Relaxed structures: Hf3ZrO8

Biaxial strain was applied to Hf3ZrO8 in the (010) plane. Positive strain is tensile. Indices refer to the conventional cell of the ordered crystal (Pmm2). On the tetragonal axes of the simpler crystal in which Zr and Hf aren't told apart, (010) is of the type {100}. The atoms and the rest of the lattice relaxed, so that the only stress is the imposed one.

Hf3ZrO8 (Pmm2), -1.5% biaxial strain in the (010) plane, relaxed in PBEsol:
{"group": "Pmm2", "cell": {"a": 3.518, "b": 7.23, "c": 5.091}, "sites": [["Hf", "1d", 0.5, 0.5, 0.4989], ["Hf", "2g", 0, 0.2505, 0.0018], ["O", "1a", 0, 0, 0.2029], ["O", "1a", 0, 0, 0.7087], ["O", "1b", 0, 0.5, 0.2041], ["O", "1b", 0, 0.5, 0.7072], ["O", "2h", 0.5, 0.2509, 0.2953], ["O", "2h", 0.5, 0.2512, 0.793], ["Zr", "1c", 0.5, 0, 0.4981]]}

Hf3ZrO8 (Pmm2), +1.5% biaxial strain in the (010) plane, relaxed in PBEsol:
{"group": "Pmm2", "cell": {"a": 3.625, "b": 7.058, "c": 5.246}, "sites": [["Hf", "1d", 0.5, 0.5, 0.5033], ["Hf", "2g", 0, 0.2505, 0.9975], ["O", "1a", 0, 0, 0.1955], ["O", "1a", 0, 0, 0.696], ["O", "1b", 0, 0.5, 0.1961], ["O", "1b", 0, 0.5, 0.6939], ["O", "2h", 0.5, 0.2509, 0.3032], ["O", "2h", 0.5, 0.2518, 0.8063], ["Zr", "1c", 0.5, 0, 0.501]]}

Hf3ZrO8 (Pmm2), +3% biaxial strain in the (010) plane, relaxed in PBEsol:
{"group": "Pmm2", "cell": {"a": 3.679, "b": 6.978, "c": 5.324}, "sites": [["Hf", "1d", 0.5, 0.5, 0.5069], ["Hf", "2g", 0, 0.2504, 0.9942], ["O", "1a", 0, 0, 0.1908], ["O", "1a", 0, 0, 0.6909], ["O", "1b", 0, 0.5, 0.1908], ["O", "1b", 0, 0.5, 0.6885], ["O", "2h", 0.5, 0.251, 0.3084], ["O", "2h", 0.5, 0.2521, 0.8117], ["Zr", "1c", 0.5, 0, 0.5035]]}

Hf3ZrO8 (Pmm2), +3% biaxial strain in the (010) plane, other dimensions held, relaxed in PBEsol:
{"group": "Pmm2", "cell": {"a": 3.679, "b": 7.142, "c": 5.324}, "sites": [["Hf", "1d", 0.5, 0.5, 0.5049], ["Hf", "2g", 0, 0.2506, 0.9964], ["O", "1a", 0, 0, 0.1864], ["O", "1a", 0, 0, 0.6882], ["O", "1b", 0, 0.5, 0.1874], ["O", "1b", 0, 0.5, 0.6868], ["O", "2h", 0.5, 0.2511, 0.3121], ["O", "2h", 0.5, 0.2523, 0.8138], ["Zr", "1c", 0.5, 0, 0.5015]]}
